Relaxed structures: CdGeN2

In CdGeN2, a fraction x of the Ge atoms was replaced by Si. Every composition used one cell of 8 atoms with 2 of these sites, and the atoms and the lattice relaxed.

CdGeN2 (I-42d), relaxed in PBEsol+D3(BJ) (Quantum ESPRESSO):
{"group": "I-42d", "cell": {"a": 4.867, "c": 8.626}, "sites": [["Cd", "4a", 0, 0, 0], ["Ge", "4b", 0, 0, 0.5], ["N", "8d", 0.1847, 0.75, 0.625]]}

CdGeN2 (I-42d), relaxed in vdW-DF3-opt1 (Quantum ESPRESSO):
{"group": "I-42d", "cell": {"a": 4.913, "c": 8.708}, "sites": [["Cd", "4a", 0, 0, 0], ["Ge", "4b", 0, 0, 0.5], ["N", "8d", 0.1841, 0.75, 0.625]]}

CdGeN2 (I-42d), relaxed in ωB97X (VASP):
{"group": "I-42d", "cell": {"a": 4.912, "c": 8.703}, "sites": [["Cd", "4a", 0, 0, 0], ["Ge", "4b", 0, 0, 0.5], ["N", "8d", 0.1793, 0.75, 0.625]]}

CdGeN2 (I-42d), relaxed in LDA (SIESTA):
{"group": "I-42d", "cell": {"a": 4.868, "c": 8.645}, "sites": [["Cd", "4a", 0, 0, 0], ["Ge", "4b", 0, 0, 0.5], ["N", "8d", 0.1884, 0.75, 0.625]]}

Cd2SiGeN4 (I-4), relaxed in HSE06 (our DFT code):
{"group": "I-4", "cell": {"a": 4.843, "c": 8.413}, "sites": [["Cd", "2a", 0, 0, 0], ["Cd", "2c", 0, 0.5, 0.25], ["Ge", "2b", 0, 0, 0.5], ["N", "8g", 0.1704, 0.7408, 0.6298], ["Si", "2d", 0, 0.5, 0.75]]}

Cd2SiGeN4 (I-4), relaxed in PBEsol+D3(BJ) (Quantum ESPRESSO):
{"group": "I-4", "cell": {"a": 4.809, "c": 8.394}, "sites": [["Cd", "2a", 0, 0, 0], ["Cd", "2c", 0, 0.5, 0.25], ["Ge", "2b", 0, 0, 0.5], ["N", "8g", 0.1731, 0.7408, 0.6299], ["Si", "2d", 0, 0.5, 0.75]]}

Cd2SiGeN4 (I-4), relaxed in vdW-DF3-opt1 (Quantum ESPRESSO):
{"group": "I-4", "cell": {"a": 4.853, "c": 8.473}, "sites": [["Cd", "2a", 0, 0, 0], ["Cd", "2c", 0, 0.5, 0.25], ["Ge", "2b", 0, 0, 0.5], ["N", "8g", 0.172, 0.7406, 0.63], ["Si", "2d", 0, 0.5, 0.75]]}

Cd2SiGeN4 (I-4), relaxed in ωB97X (VASP):
{"group": "I-4", "cell": {"a": 4.856, "c": 8.447}, "sites": [["Cd", "2a", 0, 0, 0], ["Cd", "2c", 0, 0.5, 0.25], ["Ge", "2b", 0, 0, 0.5], ["N", "8g", 0.168, 0.7406, 0.6298], ["Si", "2d", 0, 0.5, 0.75]]}

Cd2SiGeN4 (I-4), relaxed in LDA (SIESTA):
{"group": "I-4", "cell": {"a": 4.806, "c": 8.386}, "sites": [["Cd", "2a", 0, 0, 0], ["Cd", "2c", 0, 0.5, 0.25], ["Ge", "2b", 0, 0, 0.5], ["N", "8g", 0.1757, 0.7401, 0.6304], ["Si", "2d", 0, 0.5, 0.75]]}

CdSiN2 (I-42d), relaxed in PBEsol+D3(BJ) (Quantum ESPRESSO):
{"group": "I-42d", "cell": {"a": 4.75, "c": 8.18}, "sites": [["Cd", "4a", 0, 0, 0], ["N", "8d", 0.1609, 0.75, 0.625], ["Si", "4b", 0, 0, 0.5]]}

CdSiN2 (I-42d), relaxed in vdW-DF3-opt1 (Quantum ESPRESSO):
{"group": "I-42d", "cell": {"a": 4.794, "c": 8.255}, "sites": [["Cd", "4a", 0, 0, 0], ["N", "8d", 0.1593, 0.75, 0.625], ["Si", "4b", 0, 0, 0.5]]}

CdSiN2 (I-42d), relaxed in ωB97X (VASP):
{"group": "I-42d", "cell": {"a": 4.8, "c": 8.199}, "sites": [["Cd", "4a", 0, 0, 0], ["N", "8d", 0.1561, 0.75, 0.625], ["Si", "4b", 0, 0, 0.5]]}
